Relaxed structures: Rh2As

One point defect at a time was put into Rh2As: Rh-on-As antisite; As-on-Rh antisite; Rh interstitial. The perfect cell has 24 atoms. Its lattice was held, and the atoms relaxed.

A neutral Rh-on-As antisite in Rh2As (Fm-3m), 24-atom cell, relaxed in r2SCAN (VASP):
{"group": "Fm-3m", "cell": {"a": 11.391}, "sites": [["As", "4b", 0, 0, 0.5], ["As", "24d", 0, 0.25, 0.25], ["Rh", "4a", 0, 0, 0], ["Rh", "32f", 0.1241, 0.1241, 0.3759], ["Rh", "32f", 0.1282, 0.1282, 0.1282]]}

A neutral Rh-on-As antisite in Rh2As (Fm-3m), 24-atom cell, relaxed in PBEsol (Quantum ESPRESSO):
{"group": "Fm-3m", "cell": {"a": 11.353}, "sites": [["As", "4b", 0, 0, 0.5], ["As", "24d", 0, 0.25, 0.25], ["Rh", "4a", 0, 0, 0], ["Rh", "32f", 0.1243, 0.1243, 0.3757], ["Rh", "32f", 0.1277, 0.1277, 0.1277]]}

A neutral As-on-Rh antisite in Rh2As (Fm-3m), 24-atom cell, relaxed in r2SCAN (VASP):
{"group": "F-43m", "cell": {"a": 11.391}, "sites": [["As", "4d", 0.25, 0.25, 0.75], ["As", "16e", 0.1183, 0.1183, 0.6183], ["As", "16e", 0.1252, 0.1252, 0.1252], ["Rh", "4a", 0, 0, 0], ["Rh", "4b", 0, 0, 0.5], ["Rh", "4c", 0.25, 0.25, 0.25], ["Rh", "24f", 0, 0, 0.2483], ["Rh", "24g", 0.0046, 0.25, 0.75]]}

A neutral As-on-Rh antisite in Rh2As (Fm-3m), 24-atom cell, relaxed in PBEsol (Quantum ESPRESSO):
{"group": "F-43m", "cell": {"a": 11.353}, "sites": [["As", "4d", 0.25, 0.25, 0.75], ["As", "16e", 0.1186, 0.1186, 0.6186], ["As", "16e", 0.1253, 0.1253, 0.1253], ["Rh", "4a", 0, 0, 0], ["Rh", "4b", 0, 0, 0.5], ["Rh", "4c", 0.25, 0.25, 0.25], ["Rh", "24f", 0, 0, 0.2481], ["Rh", "24g", 0.0044, 0.25, 0.75]]}

A neutral Rh interstitial in Rh2As (Fm-3m), 24-atom cell, relaxed in r2SCAN (VASP):
{"group": "Fm-3m", "cell": {"a": 11.391}, "sites": [["As", "8c", 0.25, 0.25, 0.25], ["As", "24e", 0, 0, 0.2466], ["Rh", "4b", 0, 0, 0.5], ["Rh", "32f", 0.1245, 0.1245, 0.1245], ["Rh", "32f", 0.128, 0.128, 0.372]]}

A neutral Rh interstitial in Rh2As (Fm-3m), 24-atom cell, relaxed in PBEsol (Quantum ESPRESSO):
{"group": "Fm-3m", "cell": {"a": 11.353}, "sites": [["As", "8c", 0.25, 0.25, 0.25], ["As", "24e", 0, 0, 0.2468], ["Rh", "4b", 0, 0, 0.5], ["Rh", "32f", 0.1246, 0.1246, 0.1246], ["Rh", "32f", 0.1278, 0.1278, 0.3722]]}
